Computed properties of LiCa2BiO4 (P4/mmm)

This crystal was built from LiCa2InO4 (P4/mmm; itself made from CaCuO2 by substitution) by replacing In by Bi.

Method
We optimised the atoms and lattice with plane-wave PBE in Quantum ESPRESSO, keeping the symmetry. For comparison we relaxed it with the machine-learned potential MACE-MPA-0.

Computing times, on virtual CPUs of a shared server
Method | k-points | One run
PBE (Quantum ESPRESSO) | 8×8×5 | 2.2 min on 4 CPUs
rSCAN (VASP) | 8×8×5 | not given
MACE-MPA-0 | n/a | under 1 s on 1 CPU
One run is the wall time to compute the 8-atom cell from scratch, at fixed geometry with those k-points, plus any analysis of its bands, orbitals and charges, which differs between methods.

A machine-learned potential finds that this structure, once disturbed, distorts and gains at least 351 meV per atom.

Structure
The crystal is tetragonal (P4/mmm). Its primitive cell in extended XYZ format, in Å:
8
Lattice="4.2846 0 0 0 4.2846 0 0 0 6.5478" pbc="T T T"
Li 0 0 0
O 2.142 0 0
O 0 2.142 0
O 2.142 0 3.274
O 0 2.142 3.274
Ca 2.142 2.142 1.377
Ca 2.142 2.142 5.171
Bi 0 0 3.274

Li has 4 O at 2.14 Å; Bi has 4 O at 2.14 Å.

Properties
Formation energy (eV/atom): PBE gives −1.719, MACE-MPA-0 gives −1.921
Volume per atom (Å³): PBE gives 15.03, MACE-MPA-0 gives 15.03

It has no band gap in PBE.

Stability
At 0 K, MACE-MPA-0 finds it unstable, with imaginary vibration at the zone centre (down to 207i cm⁻¹).